Relaxed structures: Ni3Ge

In Ni3Ge, one Ge atom in 8 was replaced by Mo, Ru or Pd. All runs used one cell of 32 atoms, in which the atoms and the lattice relaxed.

Mo substituting for Ge in Ni3Ge (Pm-3m), 1 in 8, relaxed in r2SCAN:
{"group": "Pm-3m", "cell": {"a": 7.082}, "sites": [["Ge", "1b", 0.5, 0.5, 0.5], ["Ge", "3c", 0, 0.5, 0.5], ["Ge", "3d", 0, 0, 0.5], ["Mo", "1a", 0, 0, 0], ["Ni", "12i", 0, 0.2496, 0.2496], ["Ni", "12j", 0.2505, 0.2505, 0.5]]}

Mo substituting for Ge in Ni3Ge (Pm-3m), 1 in 8, relaxed in PBEsol:
{"group": "Pm-3m", "cell": {"a": 7.066}, "sites": [["Ge", "1b", 0.5, 0.5, 0.5], ["Ge", "3c", 0, 0.5, 0.5], ["Ge", "3d", 0, 0, 0.5], ["Mo", "1a", 0, 0, 0], ["Ni", "12i", 0, 0.2494, 0.2494], ["Ni", "12j", 0.2505, 0.2505, 0.5]]}

Mo substituting for Ge in Ni3Ge (Pm-3m), 1 in 8, relaxed in r2SCAN+rVV10:
{"group": "Pm-3m", "cell": {"a": 7.059}, "sites": [["Ge", "1b", 0.5, 0.5, 0.5], ["Ge", "3c", 0, 0.5, 0.5], ["Ge", "3d", 0, 0, 0.5], ["Mo", "1a", 0, 0, 0], ["Ni", "12i", 0, 0.2497, 0.2497], ["Ni", "12j", 0.2505, 0.2505, 0.5]]}

Ru substituting for Ge in Ni3Ge (Pm-3m), 1 in 8, spin-polarized, relaxed in r2SCAN:
{"group": "Pm-3m", "cell": {"a": 7.082}, "sites": [["Ge", "1b", 0.5, 0.5, 0.5], ["Ge", "3c", 0, 0.5, 0.5], ["Ge", "3d", 0, 0, 0.5], ["Ni", "12i", 0, 0.251, 0.251], ["Ni", "12j", 0.2506, 0.2506, 0.5], ["Ru", "1a", 0, 0, 0]]}

Ru substituting for Ge in Ni3Ge (Pm-3m), 1 in 8, spin-polarized, relaxed in PBEsol:
{"group": "Pm-3m", "cell": {"a": 7.06}, "sites": [["Ge", "1b", 0.5, 0.5, 0.5], ["Ge", "3c", 0, 0.5, 0.5], ["Ge", "3d", 0, 0, 0.5], ["Ni", "12i", 0, 0.2499, 0.2499], ["Ni", "12j", 0.2504, 0.2504, 0.5], ["Ru", "1a", 0, 0, 0]]}

Ru substituting for Ge in Ni3Ge (Pm-3m), 1 in 8, spin-polarized, relaxed in r2SCAN+rVV10:
{"group": "Pm-3m", "cell": {"a": 7.059}, "sites": [["Ge", "1b", 0.5, 0.5, 0.5], ["Ge", "3c", 0, 0.5, 0.5], ["Ge", "3d", 0, 0, 0.5], ["Ni", "12i", 0, 0.251, 0.251], ["Ni", "12j", 0.2506, 0.2506, 0.5], ["Ru", "1a", 0, 0, 0]]}

Pd substituting for Ge in Ni3Ge (Pm-3m), 1 in 8, spin-polarized, relaxed in r2SCAN:
{"group": "Pm-3m", "cell": {"a": 7.087}, "sites": [["Ge", "1b", 0.5, 0.5, 0.5], ["Ge", "3c", 0, 0.5, 0.5], ["Ge", "3d", 0, 0, 0.5], ["Ni", "12i", 0, 0.2541, 0.2541], ["Ni", "12j", 0.2512, 0.2512, 0.5], ["Pd", "1a", 0, 0, 0]]}

Pd substituting for Ge in Ni3Ge (Pm-3m), 1 in 8, spin-polarized, relaxed in PBEsol:
{"group": "Pm-3m", "cell": {"a": 7.067}, "sites": [["Ge", "1b", 0.5, 0.5, 0.5], ["Ge", "3c", 0, 0.5, 0.5], ["Ge", "3d", 0, 0, 0.5], ["Ni", "12i", 0, 0.2537, 0.2537], ["Ni", "12j", 0.2511, 0.2511, 0.5], ["Pd", "1a", 0, 0, 0]]}

Pd substituting for Ge in Ni3Ge (Pm-3m), 1 in 8, spin-polarized, relaxed in r2SCAN+rVV10:
{"group": "Pm-3m", "cell": {"a": 7.064}, "sites": [["Ge", "1b", 0.5, 0.5, 0.5], ["Ge", "3c", 0, 0.5, 0.5], ["Ge", "3d", 0, 0, 0.5], ["Ni", "12i", 0, 0.254, 0.254], ["Ni", "12j", 0.2512, 0.2512, 0.5], ["Pd", "1a", 0, 0, 0]]}
